Hexagonal Zr9Cr4Fe from first principles

The starting structure is that of Zr9Mo4Ni (P63/mmc), with Ni replaced by Fe, and Mo replaced by Cr.

Method
VASP relaxed the atoms and the lattice in PBE, with PBE PAW potentials (Cr_pv, Fe_pv, Zr_sv), a 520 eV cutoff, Gaussian smearing of 0.1 eV and 4×4×3 k-points along the computed cell's own vectors. The spins are collinear and spin–orbit coupling is left out, so no moment has an orbital part. An atom's moment is the part within a sphere round it, so the atoms' moments needn't add up to the cell's. In a test, such moments on V to Ni lay typically 0.2 to 0.4 μB from measured ordered moments.

Computing times, on virtual CPUs of a shared server
Method | k-points | Work | Runs | Total CPU time
PBE (VASP) | 4×4×3 | 1 cell of 28 atoms, relaxed | 5 | 12 h
A total includes any relaxation, mostly from another method's geometry, and further runs for band edges, spin states, other properties or references, whose cells and meshes can differ.

The PBE formation energy is against the pure elements, each relaxed by the same method, and has no fitted corrections. In a test on known compounds, such values lay typically 0.05 eV per atom from measured enthalpies, and over 0.18 in one case of ten. It doesn't show whether the crystal is stable against other compounds.

Structure
The crystal is hexagonal, P63/mmc (No. 194), with a = 8.709 Å, c = 8.003 Å. These and the sites are of the conventional cell, and the computed one has 28 atoms.

Element | Site | Position | Spin moment in PBE (μB)
Cr | 6h | 0.2029, 0.1015, 1/4 | 0.88
Cr | 2a | 0, 0, 0 | −0.77
Fe | 2c | 1/3, 2/3, 1/4 | 0.32
Zr | 12k | 0.1974, 0.3948, 0.0562 | −0.06
Zr | 6h | 0.5408, 0.0816, 1/4 | −0.05

Results
Net spin moment of the 28-atom cell: PBE gives 3.22 μB
Formation energy: PBE gives 0.017 eV/atom
Volume: PBE gives 18.78 Å³ per atom

In PBE the state given has antiparallel spins that don't cancel, and no gap or one of under 0.1 eV. Its spins started with sizes of 3 μB on Cr and 3 μB on Fe. The crystal was first relaxed from a start with parallel spins, and two other patterns of signs were then tried at that geometry. Both ended with much the same moments as the first. An order that wasn't tried may lie lower. The relaxation kept the symmetry of the atoms and their starting spins. Any distortions of under 0.02 Å were then averaged out.